ZrVN (P3m1)

This crystal was built from TiVN (P3m1) by replacing Ti by Zr.

Method
r2SCAN: meta-GGA DFT (our DFT code), gave the structure
HSE06: hybrid DFT (our DFT code), relaxed for itself

Computing times, on virtual CPUs of a shared AMD EPYC server
Method | k-points | One run
r2SCAN (our DFT code) | 15×15×8 | 42 s on 1 CPU
r2SCAN+SOC (our DFT code) | 15×15×8 | 78 s on 1 CPU
HSE06 (our DFT code) | 12×12×7 | 64 s on 2 CPUs
PBEsol+DMFT (w2dynamics) | 24×24×14 | not given
One run is the wall time to compute the 3-atom cell from scratch, at fixed geometry with those k-points, plus any analysis of its bands, orbitals and charges, which differs between methods. DMFT's k-points and times are for primitive cells, which can have fewer atoms, and one run covers its bands and all the iterations of its loop.

The plasma energy is the unscreened one, from the bands' slopes on the Fermi surface, which was sampled on a fine grid of its own, and not on the k-mesh. It is not the plasmon's energy, which is shifted by transitions between bands. Among metals that have been measured, Drude fits to optical data mostly come within 10% of such values for simple and noble metals. They are up to about 40% lower for transition metals and their compounds, and lower still for strongly correlated ones. The mean over directions is a root mean square. The resistivity is only the part that phonons cause in a perfect, ordered crystal, by the Boltzmann equation with harmonic phonons and no thermal expansion. In tests, half of 74 compounds measured 1.1 to 2 times r2SCAN's value, or 1.2 to 2.1 times PBEsol's, in part from their defects. A quarter measured more, carbides often several times as much, and a few about a third less than was computed. The mean over directions is the inverse of the mean conductivity, and is near a polycrystal's value. HSE06 tends to make a metal's bands too wide and its moments too large, so a GGA is often nearer to measurement.

Structure
The crystal is trigonal (P3m1). Its primitive cell in JSON:
{"lattice_angstrom": [[3.0762, 0.0, 0.0], [-1.5381, 2.6641, 0.0], [0.0, 0.0, 4.8658]], "species": ["N", "Zr", "V"], "fractional": [[0.6667, 0.3333, 0.7226], [0.0, 0.0, 0.0052], [0.3333, 0.6667, 0.511]]}

Properties
Property | Method and value
Formation energy (eV/atom) | r2SCAN gives −1.047, HSE06 gives −1.009
Volume per atom (Å³) | r2SCAN gives 13.29, HSE06 gives 13.02
Resistivity from phonons at 300 K (mean over directions), in μΩ cm | r2SCAN gives 42.4
Drude plasma energy (mean over directions), in eV | r2SCAN gives 2.77

It has no band gap in r2SCAN, and the states at the Fermi level are mainly V d and Zr d. It has none in HSE06 either. Local-orbital LDA in the program SIESTA disagrees on the formation energy, giving −1.351 eV/atom. Dynamical mean-field theory (PBEsol+DMFT in w2dynamics; U = 5.8 eV and J = 0.64 eV on V d; a static U of 6 eV on N p) describes the paramagnet at 600 K. Such results depend on U and J, and some true Mott insulators stay metals. The paramagnet is a Fermi liquid. It has a mass enhancement of 1.3 and no large unscreened d moment.

Stability
At 0 K, r2SCAN finds no imaginary vibration in a supercell of 225 atoms.